Crystal record: YAgSTe (R-3m)

This crystal was derived from LaAuSTe (R-3m) by replacing La by Y, then replacing Au by Ag.

How was it computed?
Structure relaxed by r2SCAN+rVV10 in the program VASP. Also run on that structure: the hybrid HSE06 (VASP). Relaxed separately: rev-vdW-DF2 (VASP).

Computing times, on virtual CPUs of a shared Intel Xeon server
Method | k-points | One run
r2SCAN+rVV10 (VASP) | 9×9×9 | 8 min on 16 CPUs
rev-vdW-DF2 (VASP) | 9×9×9 | 3.3 min on 16 CPUs
HSE06 (VASP) | 5×5×5 | 48 min on 16 CPUs
One run is the wall time to compute the 8-atom cell from scratch, at fixed geometry with those k-points, plus any analysis of its bands, orbitals and charges, which differs between methods.

An atom moved by 1.5 Å as the cell relaxed, so its bonds may not be those that it was built with. Spin-orbit coupling is left out of the properties listed below, though the crystal holds Te. The formation energy's elemental references include the S8 molecule.

Where are the atoms?
Trigonal, R-3m (No. 166, hexagonal axes), with a = 4.490 Å, c = 34.947 Å
S 6c (0, 0, 0.1961)
Te 6c (0, 0, 0.3924)
Y 6c (0, 0, 0.1164)
Ag 6c (0, 0, 0.3114)

Y has 4 S at 2.69 to 2.79 and 3 Te at 3.28 Å.

What does the calculation predict?
Property | Method and value
Band gap (eV) | r2SCAN+rVV10 gives 1.74, HSE06 gives 2.25, rev-vdW-DF2 gives 1.41
Formation energy (eV/atom) | r2SCAN+rVV10 gives −1.395, rev-vdW-DF2 gives −1.237
Volume per atom (Å³) | r2SCAN+rVV10 gives 25.42, rev-vdW-DF2 gives 25.36
Harmonic-mean electron mass (m_e) | r2SCAN+rVV10 gives 0.598, rev-vdW-DF2 gives 0.576
Harmonic-mean hole mass (m_e) | r2SCAN+rVV10 gives 0.74, rev-vdW-DF2 gives 0.71

In r2SCAN+rVV10 the gap is indirect; the valence edge is mainly Te p; the conduction edge is mainly Y d.